Computed properties of Ag8Pb (I4/mmm)

Ag8Pb was derived from Ag8In (I4/mmm) by replacing In by Pb.

The geometry is from r2SCAN (our DFT code, 500 eV cutoff) under symmetry constraints. Values from the hybrid HSE06 (our DFT code), PBEsol (our DFT code) and the machine-learned potential PET-MAD-S 1.6 follow a separate relaxation.

Computing times, on virtual CPUs of a shared AMD EPYC server
Method | k-points | One run
r2SCAN (our DFT code) | 8×8×8 | 62 s on 1 CPU
r2SCAN (VASP) | 8×8×8 | not given
PBEsol (our DFT code) | 8×8×8 | 50 s on 1 CPU
r2SCAN+rVV10 (our DFT code) | 8×8×8 | 41 s on 1 CPU
HSE06 (our DFT code) | 8×8×8 | 49 s on 16 CPUs
PET-MAD-S 1.6 | n/a | under 1 s on 1 CPU
One run is the wall time to compute the 9-atom cell from scratch, at fixed geometry with those k-points, plus any analysis of its bands, orbitals and charges, which differs between methods.

HSE06 tends to make a metal's bands too wide and its moments too large, so a GGA is often nearer to measurement. The density of states is a broadened average over interpolated bands, and can be 20% or more from the value at the Fermi level itself. A review of the runs doubts the density of states from PBEsol (our DFT code), r2SCAN (our DFT code), r2SCAN+rVV10 (our DFT code) and HSE06 (our DFT code), as the k-mesh, or the interpolation on it, may be too coarse.

data_Ag8Pb
_symmetry_space_group_name_H-M 'I4/mmm'
_symmetry_Int_Tables_number 139
_cell_length_a 8.989
_cell_length_b 8.989
_cell_length_c 4.115
_cell_angle_alpha 90
_cell_angle_beta 90
_cell_angle_gamma 90
loop_
_atom_site_label
_atom_site_fract_x
_atom_site_fract_y
_atom_site_fract_z
Ag1 0.3264 0.3264 0
Ag2 0 0.3396 0
Pb1 0 0 0

Formation energy (eV/atom): r2SCAN gives 0.038, HSE06 gives 0.020, PBEsol gives 0.036, PET-MAD-S 1.6 gives 0.048
Volume per atom (Å³): r2SCAN gives 18.47, HSE06 gives 18.85, PBEsol gives 17.77, PET-MAD-S 1.6 gives 18.58
Bulk modulus (GPa): PET-MAD-S 1.6 gives 76
Density of states at E_F (states/eV per atom): r2SCAN gives 0.22, HSE06 gives 0.20, PBEsol gives 0.23
Highest phonon at Γ (cm⁻¹): PBEsol gives 149, PET-MAD-S 1.6 gives 140

It has no band gap in r2SCAN. It has none in HSE06 either. With 11×11×11 k-points in place of 8×8×8, r2SCAN gives a density of states at E_F of 0.27 states/eV per atom.

At 0 K, PBEsol finds no imaginary vibration at the zone centre. In r2SCAN it is unstable against its elements.